Fe3Co3Ni2Pd (P31m)

This crystal was derived from FeCoPd (P3m1; itself made from Co by substitution) by replacing 66.7% of the Pd by Ni in an ordered pattern.

How was it computed?
The geometry is from PBEsol (420 eV cutoff) under symmetry constraints. Values from the machine-learned potential MACE-MPA-0 follow a separate relaxation.

Computing times, on virtual CPUs of a shared Intel Xeon (Granite Rapids) server
Method | k-points | One run
PBEsol | 8×8×5 | 68 s on 4 CPUs
MACE-MPA-0 | n/a | under 1 s on 1 CPU
One run is the wall time to compute the 9-atom cell from scratch, at fixed geometry with those k-points, plus any analysis of its bands, orbitals and charges, which differs between methods.

The density of states is a broadened average over interpolated bands, and can be 20% or more from the value at the Fermi level itself. The spins were started parallel, and another order may lie lower.

Where are the atoms?
The crystal is trigonal (P31m). Its primitive cell in fractional coordinates:
a, b, c = 4.339, 4.339, 6.193 Å; α, β, γ = 90°, 90°, 60°
Fe 0.3288 0.0046 0.3366
Fe 0.6667 0.3288 0.3366
Fe 0.0046 0.6667 0.3366
Co 0.3261 0.6667 0.6638
Co 0.6667 0.0073 0.6638
Co 0.0073 0.3261 0.6638
Ni 0 0 0.9999
Ni 0.3333 0.3333 0.9999
Pd 0.6667 0.6667 0.9987

What is known of its stability?
At 0 K, MACE-MPA-0 finds no imaginary vibration in a supercell of 72 atoms. In PBEsol it is unstable against its elements.

What does the calculation predict?
Property | PBEsol | MACE-MPA-0
Formation energy (eV/atom) | 0.065 | 0.044
Spin moment per atom (μB) | 1.58 | n/a
Volume per atom (Å³) | 11.22 | 11.91
Bulk modulus (GPa) | n/a | 166
Density of states within 0.4 eV of E_F (states/eV per atom) | 1.20 | n/a

It has no band gap in PBEsol, and the states at the Fermi level are mainly Co d and Fe d.